Computed properties of SrLaAuS3 (Cmcm)

This crystal was modelled from SrYCuS3 (Cmcm) by replacing Cu by Au, then replacing Y by La.

HSE06: hybrid DFT (our DFT code), gave the structure
r2SCAN: meta-GGA DFT (our DFT code), relaxed for itself
r2SCAN+SOC: meta-GGA DFT (our DFT code), relaxed for itself
DD-r2SCANH+SOC: dielectric-dependent hybrid DFT (our DFT code), at the HSE06 geometry

Computing times, on virtual CPUs of a shared AMD EPYC server
Method | k-points | One run
HSE06 (our DFT code) | 4×4×2 | 58 s on 2 CPUs
r2SCAN (our DFT code) | 7×7×3 | 73 s on 1 CPU
MS1 (VASP) | 7×7×3 | not given
r2SCAN+SOC (our DFT code) | 7×7×3 | 74 s on 4 CPUs
DD-r2SCANH+SOC (our DFT code) | 4×4×2 | 3 min on 8 CPUs
One run is the wall time to compute the 12-atom cell from scratch, at fixed geometry with those k-points, plus any analysis of its bands, orbitals and charges, which differs between methods. One run of DD-r2SCANH+SOC (our DFT code) leaves out the run for its permittivity. Semilocal runs correct the energies, forces and stresses of HSE06 (our DFT code) for a coarse k-mesh, and a single run's time leaves them out.

The formation energy's elemental references include the S8 molecule. DD-r2SCANH is a dielectric-dependent global hybrid on r2SCAN, whose share of exact exchange is 1/ε∞. By the cell's electronic permittivity in r2SCAN, 1/ε∞ is 15.8%. The HSE06 k-mesh is coarse, which can put its gap about 0.05 eV off.

The crystal is orthorhombic (Cmcm). Its primitive cell in POSCAR format:
SrLaAuS3
1.0
2.0596 -6.6691 0
2.0596 6.6691 0
0 0 10.7844
S Au Sr La
6 2 2 2
Direct
0.0898 0.9102 0.25
0.9102 0.0898 0.75
0.6429 0.3571 0.5697
0.3571 0.6429 0.4303
0.3571 0.6429 0.0697
0.6429 0.3571 0.9303
0.4736 0.5264 0.25
0.5264 0.4736 0.75
0.7534 0.2466 0.25
0.2466 0.7534 0.75
0 0 0
0 0 0.5

Sr has 6 S at 3.00 to 3.15 Å.

Property | HSE06 | r2SCAN | r2SCAN+SOC | DD-r2SCANH+SOC
Band gap (eV) | 2.53 | 1.97 | 1.90 | 2.84
Formation energy (eV/atom) | −1.761 | −1.848 | −1.847 | n/a
Volume per atom (Å³) | 24.69 | 24.72 | 24.66 | n/a
Harmonic-mean electron mass (m_e) | n/a | 0.302 | n/a | n/a
Harmonic-mean hole mass (m_e) | n/a | 0.64 | n/a | n/a
Highest TO phonon at Γ (cm⁻¹) | 286 | 283 | n/a | n/a

In HSE06 the gap is direct.

At 0 K, HSE06 finds no imaginary vibration at the zone centre, though PBEsol in our DFT code finds almost no stiffness against one strain.